Trigonal Sr5In from first principles

This crystal was modelled from Sr5Mg (R32) by replacing Mg by In.

Method
Our DFT code relaxed the cell in r2SCAN, with our DFT code's soft PAW datasets, plane waves to 500 eV, Gaussian smearing of 0.1 eV. A copy was also relaxed with PBEsol (our DFT code).

Computing times, on virtual CPUs of a shared AMD EPYC server
Method | k-points | One run
r2SCAN (our DFT code) | 6×6×6 | 57 s on 1 CPU
PBEsol (our DFT code) | 6×6×6 | 42 s on 1 CPU
r2SCAN (our DFT code, second run) | 6×6×6 | 56 s on 1 CPU
MS-B86bl (VASP) | 6×6×6 | not given
HSE06 (our DFT code) | 5×5×5 | 72 s on 4 CPUs
HSE12 (our DFT code) | 5×5×5 | 76 s on 4 CPUs
One run is the wall time to compute the 6-atom cell from scratch, at fixed geometry with those k-points, plus any analysis of its bands, orbitals and charges, which differs between methods.

A machine-learned potential finds that this structure, once disturbed, distorts and gains at least 45 meV per atom. The plasma energy is the unscreened one, from the bands' slopes on the Fermi surface, which was sampled on a fine grid of its own, and not on the k-mesh. It is not the plasmon's energy, which is shifted by transitions between bands. Among metals that have been measured, Drude fits to optical data mostly come within 10% of such values for simple and noble metals. They are up to about 40% lower for transition metals and their compounds, and lower still for strongly correlated ones. The mean over directions is a root mean square. The product ρλ of resistivity and mean free path follows from the Fermi surface alone, which was sampled on a fine grid of its own, and not on the k-mesh. It assumes one mean free path λ for all electrons, and gives neither ρ nor λ by itself. The smaller it is, the less resistivity a thin film's or wire's surfaces add. As a guide to real films it is rough: among metals that have been measured, fits to resistivity against thickness match it for some, and are larger for most, at times tenfold. The mean over directions is a harmonic one. The k-mesh alone can make changes of about 3% in the density of states, so its trend here is hardly resolved. A review of the runs doubts the density of states, as the average over energy may be far from the value at the Fermi level itself, and can even change the other way.

Structure
The crystal is trigonal (R32). Its primitive cell in fractional coordinates:
a, b, c = 7.719, 7.719, 7.719 Å; α, β, γ = 54.01°, 54.01°, 54.01°
In 0.5 0.5 0.5
Sr 0.1592 0.1592 0.1592
Sr 0.8408 0.8408 0.8408
Sr 0.6429 0.3571 0
Sr 0 0.6429 0.3571
Sr 0.3571 0 0.6429

Properties
Method | Formation energy (eV/atom) | Volume per atom (Å³) | Drude plasma energy (mean over directions), in eV | Resistivity times mean free path, ρλ (mean over directions), in 10⁻¹⁶ Ω m²
r2SCAN | −0.039 | 46.62 | 1.91 | 30.6
PBEsol | −0.032 | 43.58 | 1.83 | 28.7

It has no band gap in r2SCAN. It has none in HSE06 or HSE12 either.

Stability
At 0 K, PBEsol finds it unstable against strain.